Relaxed structures: Sr2Mg3GaSn4

One point defect at a time was put into Sr2Mg3GaSn4: Sn vacancy (site 3 of 3); B interstitial. The perfect cell has 30 atoms. Its lattice was held, and the atoms relaxed.

Sr2Mg3GaSn4 (P-4m2), relaxed in PBEsol:
{"group": "P-4m2", "cell": {"a": 4.809, "c": 11.697}, "sites": [["Ga", "1b", 0.5, 0.5, 0], ["Mg", "1a", 0, 0, 0], ["Mg", "2g", 0, 0.5, 0.3657], ["Sn", "1c", 0.5, 0.5, 0.5], ["Sn", "1d", 0, 0, 0.5], ["Sn", "2g", 0, 0.5, 0.1314], ["Sr", "2g", 0, 0.5, 0.7484]]}

A neutral Sn vacancy (site 3 of 3) in Sr2Mg3GaSn4 (P-4m2), 30-atom cell, relaxed in r2SCAN:
29
Lattice="4.8509 4.8509 0 -9.7017 4.8509 0 0 0 11.7437" pbc="T T T"
Ga -2.425 7.276 0.012
Sn -2.369 4.738 1.464
Sn 2.425 4.851 1.508
Sn -7.332 4.964 1.464
Sr -0.032 7.215 2.798
Sr -4.819 7.338 2.798
Sr 0 2.425 2.981
Mg -2.387 4.737 4.308
Mg -7.315 4.965 4.308
Mg 2.425 4.851 4.427
Sn -2.425 7.276 5.73
Sn -4.851 4.851 5.806
Sn 0.019 0.247 6.077
Sn -2.169 2.43 6.143
Sn 2.169 2.42 6.143
Sn -0.019 4.604 6.077
Mg 0.034 7.2 7.326
Mg -4.885 7.353 7.326
Mg 0 2.425 8.679
Sr -7.128 4.734 8.727
Sr 2.425 4.851 8.737
Sr -2.574 4.967 8.727
Sn -0.034 7.184 10.185
Sn -4.817 7.369 10.185
Ga -2.212 2.387 11.369
Ga 2.212 2.464 11.369
Mg -0.03 0.345 11.52
Mg 0.03 4.506 11.52
Mg -4.851 4.851 11.719

A neutral Sn vacancy (site 3 of 3) in Sr2Mg3GaSn4 (P-4m2), 30-atom cell, relaxed in PBEsol:
29
Lattice="4.8088 4.8088 0 -9.6176 4.8088 0 0 0 11.697" pbc="T T T"
Ga -2.404 7.213 0.043
Sn -2.344 4.679 1.45
Sn 2.404 4.809 1.479
Sn -7.274 4.939 1.45
Sr -0.036 7.151 2.757
Sr -4.773 7.275 2.757
Sr 0 2.404 2.954
Mg -2.36 4.682 4.269
Mg -7.258 4.935 4.269
Mg 2.404 4.809 4.382
Sn -2.404 7.213 5.697
Sn -4.809 4.809 5.786
Sn 0.022 0.241 6.066
Sn -2.17 2.406 6.128
Sn 2.17 2.403 6.128
Sn -0.022 4.568 6.066
Mg 0.014 7.145 7.336
Mg -4.823 7.282 7.336
Mg 0 2.404 8.642
Sr -7.063 4.705 8.716
Sr 2.404 4.809 8.711
Sr -2.555 4.913 8.716
Sn -0.044 7.1 10.17
Sn -4.765 7.326 10.17
Ga -2.21 2.356 11.337
Ga 2.21 2.453 11.337
Mg -0.022 0.405 11.433
Mg 0.022 4.404 11.433
Mg -4.809 4.809 11.663

A neutral B interstitial in Sr2Mg3GaSn4 (P-4m2), 30-atom cell, relaxed in r2SCAN:
31
Lattice="4.8509 4.8509 0 -9.7017 4.8509 0 0 0 11.7437" pbc="T T T"
Mg -4.909 9.604 0
Ga -7.329 7.176 0.166
Sn -7.291 4.506 1.463
Sn -2.395 4.89 1.557
Sn 2.423 4.905 1.597
Sr -5.023 6.989 2.588
Sr -0.011 2.43 2.74
Sr -4.618 2.426 3.036
Mg -7.512 4.233 4.2
Mg 2.622 4.895 4.366
Mg -2.331 4.986 4.384
Sn -7.302 6.858 5.074
Sn -4.977 5.004 5.726
Sn 0.239 4.878 5.919
Sn -2.016 2.595 5.959
Sn -0.002 0.144 6.084
Sn -2.831 7.147 6.217
B 2.376 3.723 6.536
Mg -4.811 2.549 7.196
Mg -5.547 7.325 7.464
Mg 0.575 2.549 7.569
Sr -2.348 4.854 8.762
Sr 2.546 5.2 8.893
Sr -7.407 4.518 8.989
Sn 0.053 7.242 10.039
Sn -5.073 7.135 10.211
Sn 0.094 2.433 10.316
Ga -2.458 7.104 11.545
Ga -2.421 2.467 11.741
Mg -4.825 4.675 11.697
Mg 0.042 4.935 11.738

A neutral B interstitial in Sr2Mg3GaSn4 (P-4m2), 30-atom cell, relaxed in PBEsol:
31
Lattice="4.8088 4.8088 0 -9.6176 4.8088 0 0 0 11.697" pbc="T T T"
Ga -7.294 7.097 0.195
Sn -7.238 4.444 1.468
Sn -2.367 4.874 1.567
Sn 2.394 4.873 1.579
Sr -5.006 6.93 2.527
Sr -0.03 2.453 2.701
Sr -4.544 2.444 3.011
Mg -7.499 4.136 4.198
Mg 2.649 4.892 4.315
Mg -2.282 5.023 4.379
Sn -7.267 6.821 4.983
Sn -4.951 4.956 5.634
Sn -1.983 2.593 5.928
Sn 0.278 4.855 5.895
Sn -0.013 0.073 6.136
Sn -2.834 7.093 6.302
B 2.412 3.732 6.466
Mg -4.756 2.565 7.16
Mg 0.639 2.506 7.516
Mg -5.59 7.146 7.46
Sr -2.28 4.779 8.76
Sr 2.535 5.136 8.87
Sr -7.378 4.448 9.034
Sn -4.737 2.375 9.976
Sn -5.064 7.057 10.186
Sn 0.101 2.425 10.253
Ga -2.441 7.02 11.473
Ga -2.396 2.459 11.684
Mg -4.778 4.617 11.665
Mg 0.036 4.91 11.685
Mg -4.877 9.532 11.693
